Relaxed structures: Mo4S3Se5

In Mo4S3Se5, one Mo atom in 12 (site 1 of 4) was replaced by Nb or W. All runs used one cell of 36 atoms, in which the atoms and the lattice relaxed.

Mo4S3Se5 (P3m1), relaxed in r2SCAN+D3(BJ) (VASP):
{"group": "P3m1", "cell": {"a": 3.25, "c": 25.499}, "sites": [["Mo", "1b", "1/3", "2/3", 0.375], ["Mo", "1b", "1/3", "2/3", 0.8788], ["Mo", "1c", "2/3", "1/3", 0.1265], ["Mo", "1c", "2/3", "1/3", 0.6221], ["S", "1b", "1/3", "2/3", 0.0665], ["S", "1b", "1/3", "2/3", 0.1864], ["S", "1c", "2/3", "1/3", 0.4344], ["Se", "1b", "1/3", "2/3", 0.5564], ["Se", "1b", "1/3", "2/3", 0.6878], ["Se", "1c", "2/3", "1/3", 0.3088], ["Se", "1c", "2/3", "1/3", 0.813], ["Se", "1c", "2/3", "1/3", 0.9444]]}

Mo4S3Se5 (P3m1), relaxed in rev-vdW-DF2 (VASP):
{"group": "P3m1", "cell": {"a": 3.25, "c": 25.521}, "sites": [["Mo", "1b", "1/3", "2/3", 0.3749], ["Mo", "1b", "1/3", "2/3", 0.8789], ["Mo", "1c", "2/3", "1/3", 0.1265], ["Mo", "1c", "2/3", "1/3", 0.6221], ["S", "1b", "1/3", "2/3", 0.066], ["S", "1b", "1/3", "2/3", 0.187], ["S", "1c", "2/3", "1/3", 0.4348], ["Se", "1b", "1/3", "2/3", 0.5556], ["Se", "1b", "1/3", "2/3", 0.6885], ["Se", "1c", "2/3", "1/3", 0.308], ["Se", "1c", "2/3", "1/3", 0.8124], ["Se", "1c", "2/3", "1/3", 0.9453]]}

Nb substituting for Mo (site 1 of 4) in Mo4S3Se5 (P3m1), 1 in 12, spin-polarized, relaxed in r2SCAN+D3(BJ) (VASP):
{"group": "P31m", "cell": {"a": 5.658, "c": 25.354}, "sites": [["Mo", "1a", 0, 0, 0.8783], ["Mo", "2b", "1/3", "2/3", 0.3766], ["Mo", "2b", "1/3", "2/3", 0.8783], ["Mo", "3c", 0, 0.6667, 0.1267], ["Mo", "3c", 0, 0.6667, 0.6209], ["Nb", "1a", 0, 0, 0.377], ["S", "1a", 0, 0, 0.0666], ["S", "1a", 0, 0, 0.1868], ["S", "2b", "1/3", "2/3", 0.0666], ["S", "2b", "1/3", "2/3", 0.1868], ["S", "3c", 0, 0.6598, 0.4359], ["Se", "1a", 0, 0, 0.5552], ["Se", "1a", 0, 0, 0.6868], ["Se", "2b", "1/3", "2/3", 0.5552], ["Se", "2b", "1/3", "2/3", 0.6868], ["Se", "3c", 0, 0.6612, 0.3095], ["Se", "3c", 0, 0.6667, 0.8124], ["Se", "3c", 0, 0.6667, 0.9441]]}

Nb substituting for Mo (site 1 of 4) in Mo4S3Se5 (P3m1), 1 in 12, spin-polarized, relaxed in rev-vdW-DF2 (VASP):
{"group": "P31m", "cell": {"a": 5.657, "c": 25.374}, "sites": [["Mo", "1a", 0, 0, 0.8784], ["Mo", "2b", "1/3", "2/3", 0.3767], ["Mo", "2b", "1/3", "2/3", 0.8784], ["Mo", "3c", 0, 0.6667, 0.1267], ["Mo", "3c", 0, 0.6667, 0.6208], ["Nb", "1a", 0, 0, 0.377], ["S", "1a", 0, 0, 0.0661], ["S", "1a", 0, 0, 0.1874], ["S", "2b", "1/3", "2/3", 0.0661], ["S", "2b", "1/3", "2/3", 0.1873], ["S", "3c", 0, 0.6598, 0.4365], ["Se", "1a", 0, 0, 0.5543], ["Se", "1a", 0, 0, 0.6875], ["Se", "2b", "1/3", "2/3", 0.5543], ["Se", "2b", "1/3", "2/3", 0.6874], ["Se", "3c", 0, 0.6613, 0.3088], ["Se", "3c", 0, 0.6667, 0.8118], ["Se", "3c", 0, 0.6667, 0.945]]}

W substituting for Mo (site 1 of 4) in Mo4S3Se5 (P3m1), 1 in 12, relaxed in r2SCAN+D3(BJ) (VASP):
{"group": "P31m", "cell": {"a": 5.629, "c": 25.509}, "sites": [["Mo", "1a", 0, 0, 0.8787], ["Mo", "2b", "1/3", "2/3", 0.3748], ["Mo", "2b", "1/3", "2/3", 0.8787], ["Mo", "3c", 0, 0.6667, 0.6222], ["Mo", "3c", 0, 0.6667, 0.1264], ["S", "1a", 0, 0, 0.0664], ["S", "1a", 0, 0, 0.1863], ["S", "2b", "1/3", "2/3", 0.0664], ["S", "2b", "1/3", "2/3", 0.1863], ["S", "3c", 0, 0.6678, 0.4344], ["Se", "1a", 0, 0, 0.5565], ["Se", "1a", 0, 0, 0.6879], ["Se", "2b", "1/3", "2/3", 0.5565], ["Se", "2b", "1/3", "2/3", 0.6879], ["Se", "3c", 0, "2/3", 0.9444], ["Se", "3c", 0, 0.6667, 0.813], ["Se", "3c", 0, 0.667, 0.3088], ["W", "1a", 0, 0, 0.3752]]}

W substituting for Mo (site 1 of 4) in Mo4S3Se5 (P3m1), 1 in 12, relaxed in rev-vdW-DF2 (VASP):
{"group": "P31m", "cell": {"a": 5.63, "c": 25.531}, "sites": [["Mo", "1a", 0, 0, 0.8789], ["Mo", "2b", "1/3", "2/3", 0.3747], ["Mo", "2b", "1/3", "2/3", 0.8789], ["Mo", "3c", 0, 0.6667, 0.6222], ["Mo", "3c", 0, 0.6667, 0.1265], ["S", "1a", 0, 0, 0.066], ["S", "1a", 0, 0, 0.1869], ["S", "2b", "1/3", "2/3", 0.066], ["S", "2b", "1/3", "2/3", 0.1869], ["S", "3c", 0, 0.6674, 0.4348], ["Se", "1a", 0, 0, 0.5557], ["Se", "1a", 0, 0, 0.6886], ["Se", "2b", "1/3", "2/3", 0.5557], ["Se", "2b", "1/3", "2/3", 0.6886], ["Se", "3c", 0, 0.6666, 0.3079], ["Se", "3c", 0, "2/3", 0.8125], ["Se", "3c", 0, "2/3", 0.9453], ["W", "1a", 0, 0, 0.3751]]}
